Monoclinic Mg2MnP2O8 from first principles

The starting structure is Materials Project mp-555215.

VASP relaxed the atoms and the lattice in PBE+U, with PBE PAW potentials (O, Mg, P, Mn_pv), a 520 eV cutoff, Gaussian smearing of 0.05 eV, U = 3.9 eV on Mn d and 5×3×3 k-points along the computed cell's own vectors. r2SCAN was run once at that geometry, with no U, from the same starting spins. The spins are collinear and spin–orbit coupling is left out, so no moment has an orbital part. An atom's moment is the part within a sphere round it, so the atoms' moments needn't add up to the cell's. In a test, such moments on V to Ni lay typically 0.2 to 0.4 μB from measured ordered moments. In a test, a search of spin orders like the one below ended with antiparallel spins for three in four known antiferromagnets, and with parallel ones for seven in eight ferromagnets.

Computing times, on virtual CPUs of a shared server
Method | k-points | Work | Runs | Total CPU time
PBE+U (VASP) | 5×3×3 | 1 cell of 26 atoms, relaxed | 4 | 82 min
r2SCAN (VASP) | 5×3×3 | 1 cell of 26 atoms, fixed geometry | 1 | 53 min
A total includes any relaxation, mostly from another method's geometry, and further runs for band edges, spin states, other properties or references, whose cells and meshes can differ.

The PBE+U formation energy is against the pure elements, each relaxed by the same method but with no U on Mn. It includes the fitted corrections of Wang et al. (2021) that the Materials Project uses: −0.687 eV for each O and −1.668 eV for each Mn. In a test on known compounds, such values lay typically 0.05 eV per atom from measured enthalpies, and over 0.18 in one case of ten. It doesn't show whether the crystal is stable against other compounds.

The crystal is monoclinic (P21/c). Its 26-atom cell in fractional coordinates:
a, b, c = 5.133, 8.519, 9.08 Å; α, β, γ = 90°, 120.6°, 90°
O 0.7369 0.6522 0.061
O 0.7369 0.8478 0.561
O 0.2631 0.3478 0.939
O 0.2631 0.1522 0.439
O 0.3338 0.7068 0.14
O 0.3338 0.7932 0.64
O 0.6662 0.2932 0.86
O 0.6662 0.2068 0.36
O 0.8353 0.862 0.2646
O 0.8353 0.638 0.7646
O 0.1647 0.138 0.7354
O 0.1647 0.362 0.2354
O 0.8244 0.5796 0.3575
O 0.8244 0.9204 0.8575
O 0.1756 0.4204 0.6425
O 0.1756 0.0796 0.1425
Mg 0.0172 0.641 0.6081
Mg 0.0172 0.859 0.1081
Mg 0.9828 0.359 0.3919
Mg 0.9828 0.141 0.8919
P 0.6758 0.6985 0.2059
P 0.6758 0.8015 0.7059
P 0.3242 0.3015 0.7941
P 0.3242 0.1985 0.2941
Mn 0 0.5 0
Mn 0 0 0.5

Spin moments in μB, in the same order of atoms:
PBE+U: 0.01 −0.01 0.01 −0.01 0.01 −0.01 0.01 −0.01 −0.01 0.01 −0.01 0.01 0.00 0.00 0.00 0.00 0.00 0.00 0.00 0.00 0.00 0.00 0.00 0.00 4.66 −4.66
r2SCAN: 0.02 −0.02 0.02 −0.02 0.02 −0.02 0.02 −0.02 −0.02 0.02 −0.02 0.02 0.00 0.00 0.00 0.00 0.00 0.00 0.00 0.00 0.00 0.00 0.00 0.00 4.60 −4.60

Property | Method and value
Net spin moment of the 26-atom cell | PBE+U gives 0.00 μB, r2SCAN gives 0.00 μB
Formation energy | PBE+U gives −2.907 eV/atom
Volume | PBE+U gives 13.15 Å³ per atom

In PBE+U the state given has antiparallel spins that cancel, and a gap at the computed k-points. Its spins started with sizes of 5 μB on Mn. The crystal was first relaxed from a start with parallel spins, and one other pattern of signs was then tried at that geometry. That lay 2 meV per atom of Mn below the first state, so it was relaxed in its turn and is the one given. The first had parallel spins, with a net moment of 10.00 μB for this cell. So small a difference leaves the true order open. The relaxation kept the symmetry of the atoms and their starting spins. Any distortions of under 0.02 Å were then averaged out.